Computed properties of Sr8CoIrAu2 (I4/mmm)

This crystal was modelled from Sr4IrAu (P4/mmm) by replacing 50% of the Ir by Co in an ordered pattern.

How was it computed?
We optimised the atoms and lattice with plane-wave PBEsol in our DFT code, keeping the symmetry. We then ran r2SCAN+SOC (VASP) on the result. For comparison we relaxed it with the hybrid HSE06 (our DFT code) and the machine-learned potential SevenNet-0.

Computing times, on virtual CPUs of a shared AMD EPYC server
Method | k-points | One run
PBEsol (our DFT code) | 5×5×5 | 96 s on 1 CPU
r2SCAN (our DFT code) | 5×5×5 | 2.2 min on 2 CPUs
r2SCAN+SOC (VASP) | 5×5×5 | not given
HSEsol (our DFT code) | 5×5×5 | 67 s on 16 CPUs
HSE06 (our DFT code) | 5×5×5 | 76 s on 16 CPUs
SevenNet-0 | n/a | under 1 s on 1 CPU
PBEsol+DMFT (w2dynamics) | 6×6×6 | not given
One run is the wall time to compute the 12-atom cell from scratch, at fixed geometry with those k-points, plus any analysis of its bands, orbitals and charges, which differs between methods. DMFT's k-points and times are for primitive cells, which can have fewer atoms, and one run covers its bands and all the iterations of its loop.

HSE06 tends to make a metal's bands too wide and its moments too large, so a GGA is often nearer to measurement. The density of states is a broadened average over interpolated bands, and can be 20% or more from the value at the Fermi level itself. The spins were started parallel, and another order may lie lower. A review of the runs doubts the formation energy and density of states from HSE06 (our DFT code), HSEsol (our DFT code) and r2SCAN (our DFT code), as the run may have ended in a false, metastable or unconverged electronic or spin state.

What does the calculation predict?
Property | Method and value
Formation energy (eV/atom) | PBEsol gives −0.154, SevenNet-0 gives −0.250
Spin moment per atom (μB) | PBEsol gives 0.01, HSE06 gives 0.16, r2SCAN+SOC gives 0.07
Volume per atom (Å³) | PBEsol gives 32.82, SevenNet-0 gives 35.95
Bulk modulus (GPa) | PBEsol gives 29, SevenNet-0 gives 25
Density of states within 0.4 eV of E_F (states/eV per atom) | PBEsol gives 0.77, HSE06 gives 0.51, r2SCAN+SOC gives 0.63
Shear modulus (GPa) | PBEsol gives 11, SevenNet-0 gives 10
Debye temperature from elasticity (K) | PBEsol gives 145, SevenNet-0 gives 138

It has no band gap in PBEsol. It has none in HSEsol or HSE06 either. r2SCAN-L in the program VASP has no result, as it failed a test of convergence. Dynamical mean-field theory (PBEsol+DMFT in w2dynamics; U = 7.3 eV and J = 0.88 eV on Co d) describes the paramagnet at 600 K. Such results depend on U and J. The paramagnet is a Fermi liquid. It has a mass enhancement of 1.7 and unscreened d moments of up to 0.8 μB.

What is known of its stability?
At 0 K, PBEsol finds a vibration that is very soft or unstable.

Where are the atoms?
The crystal is tetragonal, I4/mmm (No. 139), with a = 7.311 Å, c = 14.739 Å. Its sites are Sr 16m (0.252, 0.252, 0.1187); Co 2a (0, 0, 0); Ir 2b (0, 0, 1/2); Au 4d (0, 1/2, 1/4).